Crystal record: MgAl2B2O7 (R32)

This crystal was modelled from CaAl2B2O7 (R32) by replacing Ca by Mg.

Structure relaxed by r2SCAN in the program VASP. Also run on that structure: the hybrid HSE06 (VASP).

Computing times, on virtual CPUs of a shared Intel Xeon server
Method | k-points | One run
r2SCAN (VASP) | 6×6×6 | 2.9 min on 1 CPU
SCAN (VASP) | 6×6×6 | 4.2 min on 1 CPU
HSE06 (VASP) | 4×4×4 | 5.4 min on 8 CPUs
HSE12s (VASP) | 4×4×4 | 6.4 min on 8 CPUs
HSE06+BSE (VASP) | 5×5×5 | 8 min on 16 CPUs
One run is the wall time to compute the 12-atom cell from scratch, at fixed geometry with those k-points, plus any analysis of its bands, orbitals and charges, which differs between methods. The time of a method with +BSE in its name includes its semilocal bands and screening, but not the run whose gap it borrows.

For the thermal conductivity, force constants were fitted to randomly displaced supercells, with k-meshes of their own, for the phonons' Boltzmann equation with three-phonon, four-phonon and isotope scattering. The crystal is perfect, ordered and at its 0 K volume, and conduction and scattering by electrons are left out. With r2SCAN or PBEsol, half of about 90 measured crystals came within a fifth and nine in ten within a factor of 2, not counting the softest and most anharmonic, for which no value is given. Heat that tunnels between modes is added, by Wigner's formula. Where no program gave Born charges under r2SCAN, PBEsol's were used, which in eleven tests changed a value by up to 4%. A random alloy can conduct several times less than an ordered one, and tens of times less if its masses differ widely. A learned potential lacks long-range dipole forces, and is typically 10 to 25% from DFT.

data_MgAl2B2O7
_symmetry_space_group_name_H-M 'R32'
_symmetry_Int_Tables_number 155
_cell_length_a 4.643
_cell_length_b 4.643
_cell_length_c 22.683
_cell_angle_alpha 90
_cell_angle_beta 90
_cell_angle_gamma 120
loop_
_atom_site_label
_atom_site_fract_x
_atom_site_fract_y
_atom_site_fract_z
B1 0 0 0.2722
O1 0 0 0.5
O2 0.3738 0.0348 0.0599
Al1 0 0 0.4261
Mg1 0 0 0

Method | Band gap (eV) | Formation energy (eV/atom) | Volume per atom (Å³) | Mean lattice thermal conductivity at 300 K (W/(m K))
r2SCAN | 5.38 | −2.982 | 11.76 | 6.86
HSE06 | 6.52 | n/a | n/a | n/a

In r2SCAN the gap is nearly direct; the valence edge is mainly O p. The machine-learned potential PET-MAD-S 1.6 disagrees on the mean lattice thermal conductivity at 300 K, giving 3.81 W/(m K). Excitons were added by the Bethe-Salpeter equation (HSE06+BSE, in VASP), on PBEsol bands moved rigidly to the gap of HSE06. In tests, such excitons' binding energies lay up to 35% above those of published calculations. The ions are held still. In a polar crystal their screening weakens the real binding, at times severalfold if it is well under 1 eV. The equation's k-mesh and limited bands can put its refractive index 5% off, or 10% near the absorption edge. HSE06's gap is often 1 to 3 eV too narrow in a wide-gap crystal, and about 1 eV in a thin film, which puts the excitons too low by as much, and an index up to 15% too high. In HSE06+BSE, the lowest direct exciton's binding energy is 1.15 eV, the lowest bright exciton's energy is 5.39 eV and the mean refractive index at 589 nm is 1.65. The binding energy counts from the smallest direct gap, and that exciton is bright.

At 0 K, r2SCAN finds no imaginary vibration at the zone centre.